Trigonal CsGeSbBr6 from first principles

The starting structure is a calculated one from the Alexandria database (agm005092303).

The geometry is from r2SCAN (our DFT code, 500 eV cutoff) under symmetry constraints. Single-point runs followed with the hybrid HSE06 (our DFT code). Values from PBEsol (our DFT code) follow a separate relaxation.

Computing times, on virtual CPUs of a shared AMD EPYC server
Method | k-points | One run
r2SCAN (our DFT code) | 4×4×3 | 39 s on 1 CPU
PBEsol (our DFT code) | 4×4×3 | 29 s on 1 CPU
r2SCAN+D3(BJ) (our DFT code) | 4×4×3 | 21 s on 1 CPU
mTASK (VASP) | 4×4×3 | not given
HSE06 (our DFT code) | 2×2×2 | 33 s on 1 CPU
r2SCAN0 (our DFT code) | 2×2×2 | 49 s on 1 CPU
HSE06+BSE (VASP) | 4×4×3 | not given
One run is the wall time to compute the 9-atom cell from scratch, at fixed geometry with those k-points, plus any analysis of its bands, orbitals and charges, which differs between methods. The time of a method with +BSE in its name includes its semilocal bands and screening, but not the run whose gap it borrows.

Spin-orbit coupling is left out of the properties listed below, though the crystal holds Sb. The formation energy's elemental references include the Br2 molecule.

data_CsGeSbBr6
_symmetry_space_group_name_H-M 'P312'
_symmetry_Int_Tables_number 149
_cell_length_a 7.226
_cell_length_b 7.226
_cell_length_c 8.256
_cell_angle_alpha 90
_cell_angle_beta 90
_cell_angle_gamma 120
loop_
_atom_site_label
_atom_site_fract_x
_atom_site_fract_y
_atom_site_fract_z
Ge1 0.3333 0.6667 0.5
Br1 0.0004 0.3679 0.3012
Sb1 0.6667 0.3333 0.5
Cs1 0 0 0

Property | r2SCAN | HSE06 | PBEsol
Band gap (eV) | 2.99 | 3.46 | 2.60
Formation energy (eV/atom) | −1.072 | n/a | −1.019
Volume per atom (Å³) | 41.48 | n/a | 39.98
Bulk modulus (GPa) | n/a | n/a | 12
Harmonic-mean electron mass (m_e) | 0.713 | n/a | 0.625

In r2SCAN the gap is indirect; the valence edge is mainly Br p and Ge s. mTASK in the program VASP disagrees on the harmonic-mean electron mass, giving 1.314 m_e. r2SCAN0 typically makes a semiconductor's gap 0.7 eV too wide. The hybrid r2SCAN0 in our DFT code disagrees on the band gap, giving 4.35 eV. Local-orbital vdW-DF-C09 in the program SIESTA has no result, as it relaxes the parent to another structure. Excitons were added by the Bethe-Salpeter equation (HSE06+BSE, in VASP), on r2SCAN bands moved rigidly to the gap of HSE06. In tests, such excitons' binding energies lay 10 to 90% above those of published calculations. The ions are held still. In a polar crystal their screening weakens the real binding, at times severalfold if it is well under 1 eV. HSE06's gap is often 1 to 3 eV too narrow in a wide-gap crystal, and about 1 eV in a thin film, which puts the excitons too low by as much, and an index up to 15% too high. In HSE06+BSE, the lowest direct exciton's binding energy is 1.03 eV and the lowest bright exciton's energy is 2.78 eV. The binding energy counts from the smallest direct gap, and that exciton is dark or weak.

At 0 K, r2SCAN finds it unstable, with imaginary vibration at the zone centre (down to 63i cm⁻¹).